Crystal record: Al2Ag3In3 (P-6m2)

This crystal was built from Mg2Ag3In3 (P-6m2; itself made from MgCd3 by substitution) by replacing Mg by Al.

We optimised the atoms and lattice with plane-wave PBE in VASP, keeping the symmetry. For comparison we relaxed it with the machine-learned potential PET-MAD-S 1.6.

Computing times, on virtual CPUs of a shared server
Method | k-points | One run
PBE (VASP) | 7×7×8 | 2.6 min on 1 CPU
PET-MAD-S 1.6 | n/a | under 1 s on 1 CPU
One run is the wall time to compute the 8-atom cell from scratch, at fixed geometry with those k-points, plus any analysis of its bands, orbitals and charges, which differs between methods.

A machine-learned potential finds that this structure, once disturbed, distorts and gains at least 53 meV per atom. The density of states is a broadened average over interpolated bands, and can be 20% or more from the value at the Fermi level itself.

Method | Formation energy (eV/atom) | Volume per atom (Å³) | Density of states at E_F (states/eV per atom)
PBE | 0.104 | 21.25 | 0.34
PET-MAD-S 1.6 | 0.105 | 20.18 | n/a

It has no band gap in PBE. Local-orbital BLYP in the program SIESTA disagrees on the volume per atom, giving 24.27 Å³.

At 0 K, PET-MAD-S 1.6 finds it unstable, with imaginary vibration at the zone centre (down to 30i cm⁻¹). In PBE it is unstable against its elements.

data_Al2Ag3In3
_symmetry_space_group_name_H-M 'P-6m2'
_symmetry_Int_Tables_number 187
_cell_length_a 6.63
_cell_length_b 6.63
_cell_length_c 4.466
_cell_angle_alpha 90
_cell_angle_beta 90
_cell_angle_gamma 120
loop_
_atom_site_label
_atom_site_fract_x
_atom_site_fract_y
_atom_site_fract_z
Al1 0 0 0.5
Al2 0.6667 0.3333 0
Ag1 0.519 0.0381 0.5
In1 0.1698 0.3396 0